Crystal record: SrSnZr2O6 (R3)

This crystal was built from SrSnHf2O6 (R3; itself made from SnHfO3 by substitution) by replacing Hf by Zr.

We optimised the atoms and lattice with plane-wave r2SCAN in VASP, keeping the symmetry. We then ran G0W0@HSE06 (VASP) on the result. For comparison we relaxed it with PBEsol (VASP).

Computing times, on virtual CPUs of a shared Intel Xeon server
Method | k-points | One run
r2SCAN (VASP) | 5×5×5 | not given
PBEsol (VASP) | 5×5×5 | not given
v2-sregTM (VASP) | 5×5×5 | not given
SCAN (GPAW) | 5×5×5 | 7.5 min on 8 CPUs
DD-r2SCANH (VASP) | 3×3×3 | not given
HSE06 (VASP) | 3×3×3 | not given
G0W0@HSE06 (VASP) | 2×2×2 | not given
evGW0@r2SCAN (VASP) | 2×2×2 | not given
G0W0+BSE (VASP) | 5×5×5 | not given
One run is the wall time to compute the 10-atom cell from scratch, at fixed geometry with those k-points, plus any analysis of its bands, orbitals and charges, which differs between methods. One run of DD-r2SCANH (VASP) leaves out the run for its permittivity. Semilocal runs correct the energies, forces and stresses of HSE06 (VASP) for a coarse k-mesh, and a single run's time leaves them out. The time of a method with +BSE in its name includes its semilocal bands and screening, but not the run whose gap it borrows.

The G0W0@HSE06 gap is rough, as its basis and k-mesh aren't fully converged.

data_SrSnZr2O6
_symmetry_space_group_name_H-M 'R3'
_symmetry_Int_Tables_number 146
_cell_length_a 5.567
_cell_length_b 5.567
_cell_length_c 17.815
_cell_angle_alpha 90
_cell_angle_beta 90
_cell_angle_gamma 120
loop_
_atom_site_label
_atom_site_fract_x
_atom_site_fract_y
_atom_site_fract_z
O1 0.3718 0.0068 0.0598
O2 0.3029 0.3222 0.2654
Sr1 0 0 0.1364
Sn1 0 0 0.8843
Zr1 0 0 0.3407
Zr2 0 0 0.6633

Sr has 6 O at 2.46 to 2.88 Å; Zr has 6 O at 2.02 to 2.20 Å; Sn has 3 O at 2.17 Å.

Property | r2SCAN | G0W0@HSE06 | PBEsol
Band gap (eV) | 3.33 | 4.68 | 2.81
Formation energy (eV/atom) | −3.105 | n/a | −2.927
Volume per atom (Å³) | 15.94 | n/a | 15.38
Mean static permittivity | n/a | n/a | 19.3
Bulk modulus (GPa) | 76 | n/a | 80
Harmonic-mean electron mass (m_e) | 2.095 | n/a | n/a

In r2SCAN the valence edge is mainly O p and Sn s. The self-consistent evGW0@r2SCAN in the program VASP gives a band gap of 4.54 eV. Excitons were added by the Bethe-Salpeter equation (G0W0+BSE, in VASP), on r2SCAN bands moved rigidly to the gap of G0W0@HSE06. The equation's k-mesh and limited bands can put its refractive index 5% off, or 10% near the absorption edge. Too narrow a borrowed gap puts the excitons too low by as much, and an index too high. In G0W0+BSE, the mean refractive index at 589 nm is 2.15.

At 0 K, PBEsol finds no imaginary vibration at the zone centre.